Relaxed structures: La2AsSe

In La2AsSe, every Se atom was replaced by S or Te. Each began in the structure of La2AsSe, and the atoms and the lattice relaxed within its symmetry.

La2AsSe (P4/mmm), relaxed in N12 (VASP):
{"group": "P4/mmm", "cell": {"a": 4.292, "c": 6.053}, "sites": [["As", "1b", 0, 0, 0.5], ["La", "1a", 0, 0, 0], ["La", "1d", 0.5, 0.5, 0.5], ["Se", "1c", 0.5, 0.5, 0]]}

La2AsSe (P4/mmm), relaxed in HISS (our DFT code):
{"group": "P4/mmm", "cell": {"a": 4.334, "c": 6.123}, "sites": [["As", "1b", 0, 0, 0.5], ["La", "1a", 0, 0, 0], ["La", "1d", 0.5, 0.5, 0.5], ["Se", "1c", 0.5, 0.5, 0]]}

La2AsSe (P4/mmm), relaxed in HSE06 (our DFT code):
{"group": "P4/mmm", "cell": {"a": 4.332, "c": 6.12}, "sites": [["As", "1b", 0, 0, 0.5], ["La", "1a", 0, 0, 0], ["La", "1d", 0.5, 0.5, 0.5], ["Se", "1c", 0.5, 0.5, 0]]}

La2AsSe (P4/mmm), relaxed in AM05 (SIESTA):
{"group": "P4/mmm", "cell": {"a": 4.31, "c": 6.081}, "sites": [["As", "1b", 0, 0, 0.5], ["La", "1a", 0, 0, 0], ["La", "1d", 0.5, 0.5, 0.5], ["Se", "1c", 0.5, 0.5, 0]]}

La2AsS (P4/mmm), relaxed in N12 (VASP):
{"group": "P4/mmm", "cell": {"a": 4.221, "c": 5.952}, "sites": [["As", "1b", 0, 0, 0.5], ["La", "1a", 0, 0, 0], ["La", "1d", 0.5, 0.5, 0.5], ["S", "1c", 0.5, 0.5, 0]]}

La2AsS (P4/mmm), relaxed in r2SCAN+D3(BJ) (GPAW):
{"group": "P4/mmm", "cell": {"a": 4.262, "c": 6.013}, "sites": [["As", "1b", 0, 0, 0.5], ["La", "1a", 0, 0, 0], ["La", "1d", 0.5, 0.5, 0.5], ["S", "1c", 0.5, 0.5, 0]]}

La2AsS (P4/mmm), relaxed in HISS (our DFT code):
{"group": "P4/mmm", "cell": {"a": 4.266, "c": 6.024}, "sites": [["As", "1b", 0, 0, 0.5], ["La", "1a", 0, 0, 0], ["La", "1d", 0.5, 0.5, 0.5], ["S", "1c", 0.5, 0.5, 0]]}

La2AsS (P4/mmm), relaxed in HSE06 (our DFT code):
{"group": "P4/mmm", "cell": {"a": 4.263, "c": 6.021}, "sites": [["As", "1b", 0, 0, 0.5], ["La", "1a", 0, 0, 0], ["La", "1d", 0.5, 0.5, 0.5], ["S", "1c", 0.5, 0.5, 0]]}

La2AsS (P4/mmm), relaxed in AM05 (SIESTA):
{"group": "P4/mmm", "cell": {"a": 4.239, "c": 5.979}, "sites": [["As", "1b", 0, 0, 0.5], ["La", "1a", 0, 0, 0], ["La", "1d", 0.5, 0.5, 0.5], ["S", "1c", 0.5, 0.5, 0]]}

La2AsTe (P4/mmm), relaxed in N12 (VASP):
{"group": "P4/mmm", "cell": {"a": 4.425, "c": 6.251}, "sites": [["As", "1b", 0, 0, 0.5], ["La", "1a", 0, 0, 0], ["La", "1d", 0.5, 0.5, 0.5], ["Te", "1c", 0.5, 0.5, 0]]}

La2AsTe (P4/mmm), relaxed in r2SCAN+D3(BJ) (GPAW):
{"group": "P4/mmm", "cell": {"a": 4.466, "c": 6.309}, "sites": [["As", "1b", 0, 0, 0.5], ["La", "1a", 0, 0, 0], ["La", "1d", 0.5, 0.5, 0.5], ["Te", "1c", 0.5, 0.5, 0]]}

La2AsTe (P4/mmm), relaxed in HISS (our DFT code):
{"group": "P4/mmm", "cell": {"a": 4.47, "c": 6.325}, "sites": [["As", "1b", 0, 0, 0.5], ["La", "1a", 0, 0, 0], ["La", "1d", 0.5, 0.5, 0.5], ["Te", "1c", 0.5, 0.5, 0]]}

La2AsTe (P4/mmm), relaxed in HSE06 (our DFT code):
{"group": "P4/mmm", "cell": {"a": 4.467, "c": 6.319}, "sites": [["As", "1b", 0, 0, 0.5], ["La", "1a", 0, 0, 0], ["La", "1d", 0.5, 0.5, 0.5], ["Te", "1c", 0.5, 0.5, 0]]}

La2AsTe (P4/mmm), relaxed in AM05 (SIESTA):
{"group": "P4/mmm", "cell": {"a": 4.441, "c": 6.269}, "sites": [["As", "1b", 0, 0, 0.5], ["La", "1a", 0, 0, 0], ["La", "1d", 0.5, 0.5, 0.5], ["Te", "1c", 0.5, 0.5, 0]]}

La2AsTe (P4/mmm), held on the lattice of La2AsSe, relaxed in N12 (VASP):
{"group": "P4/mmm", "cell": {"a": 4.292, "c": 6.053}, "sites": [["As", "1b", 0, 0, 0.5], ["La", "1a", 0, 0, 0], ["La", "1d", 0.5, 0.5, 0.5], ["Te", "1c", 0.5, 0.5, 0]]}

La2AsTe (P4/mmm), held on the lattice of La2AsSe, relaxed in r2SCAN+D3(BJ) (GPAW):
{"group": "P4/mmm", "cell": {"a": 4.33, "c": 6.11}, "sites": [["As", "1b", 0, 0, 0.5], ["La", "1a", 0, 0, 0], ["La", "1d", 0.5, 0.5, 0.5], ["Te", "1c", 0.5, 0.5, 0]]}

La2AsTe (P4/mmm), held on the lattice of La2AsSe, relaxed in HISS (our DFT code):
{"group": "P4/mmm", "cell": {"a": 4.334, "c": 6.123}, "sites": [["As", "1b", 0, 0, 0.5], ["La", "1a", 0, 0, 0], ["La", "1d", 0.5, 0.5, 0.5], ["Te", "1c", 0.5, 0.5, 0]]}

La2AsTe (P4/mmm), held on the lattice of La2AsSe, relaxed in HSE06 (our DFT code):
{"group": "P4/mmm", "cell": {"a": 4.332, "c": 6.12}, "sites": [["As", "1b", 0, 0, 0.5], ["La", "1a", 0, 0, 0], ["La", "1d", 0.5, 0.5, 0.5], ["Te", "1c", 0.5, 0.5, 0]]}

La2AsTe (P4/mmm), held on the lattice of La2AsSe, relaxed in AM05 (SIESTA):
{"group": "P4/mmm", "cell": {"a": 4.31, "c": 6.081}, "sites": [["As", "1b", 0, 0, 0.5], ["La", "1a", 0, 0, 0], ["La", "1d", 0.5, 0.5, 0.5], ["Te", "1c", 0.5, 0.5, 0]]}
